Relaxed structures: SnSi3Ge4

In SnSi3Ge4, one Ge atom in 16 (site 2 of 4) was replaced by P, As or Bi. All runs used one cell of 32 atoms, in which the atoms and the lattice relaxed.

P substituting for Ge (site 2 of 4) in SnSi3Ge4 (P3m1), 1 in 16, relaxed in LDA:
{"group": "P3m1", "cell": {"a": 7.929, "c": 13.085}, "sites": [["Ge", "1a", 0, 0, 0.0855], ["Ge", "1a", 0, 0, 0.6024], ["Ge", "1a", 0, 0, 0.8994], ["Ge", "3d", 0.0049, 0.5025, 0.4228], ["Ge", "3d", 0.5001, 0.0001, 0.6069], ["Ge", "3d", 0.5001, 0.0001, 0.8991], ["Ge", "3d", 0.5002, 0.0003, 0.086], ["P", "1a", 0, 0, 0.4188], ["Si", "1b", "1/3", "2/3", 0.1417], ["Si", "1c", "2/3", "1/3", 0.6635], ["Si", "1c", "2/3", "1/3", 0.8426], ["Si", "3d", 0.1661, 0.3322, 0.8418], ["Si", "3d", 0.1668, 0.3336, 0.6622], ["Si", "3d", 0.3321, 0.166, 0.1435], ["Sn", "1b", "1/3", "2/3", 0.3372], ["Sn", "3d", 0.3359, 0.168, 0.3408]]}

As substituting for Ge (site 2 of 4) in SnSi3Ge4 (P3m1), 1 in 16, relaxed in LDA:
{"group": "P3m1", "cell": {"a": 7.944, "c": 13.126}, "sites": [["As", "1a", 0, 0, 0.4193], ["Ge", "1a", 0, 0, 0.0857], ["Ge", "1a", 0, 0, 0.6084], ["Ge", "1a", 0, 0, 0.8995], ["Ge", "3d", 0.0053, 0.5027, 0.4227], ["Ge", "3d", 0.5001, 0.0001, 0.8992], ["Ge", "3d", 0.5001, 0.0002, 0.0853], ["Ge", "3d", 0.5002, 0.0004, 0.6067], ["Si", "1b", "1/3", "2/3", 0.1414], ["Si", "1c", "2/3", "1/3", 0.6636], ["Si", "1c", "2/3", "1/3", 0.8425], ["Si", "3d", 0.1664, 0.3329, 0.8424], ["Si", "3d", 0.1675, 0.335, 0.6634], ["Si", "3d", 0.3332, 0.1666, 0.1425], ["Sn", "1b", "1/3", "2/3", 0.3369], ["Sn", "3d", 0.343, 0.1715, 0.3387]]}

Bi substituting for Ge (site 2 of 4) in SnSi3Ge4 (P3m1), 1 in 16, relaxed in LDA:
{"group": "P3m1", "cell": {"a": 7.98, "c": 13.254}, "sites": [["Bi", "1a", 0, 0, 0.4241], ["Ge", "1a", 0, 0, 0.0852], ["Ge", "1a", 0, 0, 0.6262], ["Ge", "1a", 0, 0, 0.899], ["Ge", "3d", 0.0001, 0.5001, 0.0834], ["Ge", "3d", 0.0059, 0.5029, 0.4225], ["Ge", "3d", 0.5001, 0.0002, 0.8994], ["Ge", "3d", 0.5006, 0.0013, 0.6066], ["Si", "1b", "1/3", "2/3", 0.1405], ["Si", "1c", "2/3", "1/3", 0.6645], ["Si", "1c", "2/3", "1/3", 0.8424], ["Si", "3d", 0.1676, 0.3352, 0.8439], ["Si", "3d", 0.1697, 0.3394, 0.6668], ["Si", "3d", 0.3353, 0.1677, 0.1392], ["Sn", "1b", "1/3", "2/3", 0.3358], ["Sn", "3d", 0.3606, 0.1803, 0.3324]]}
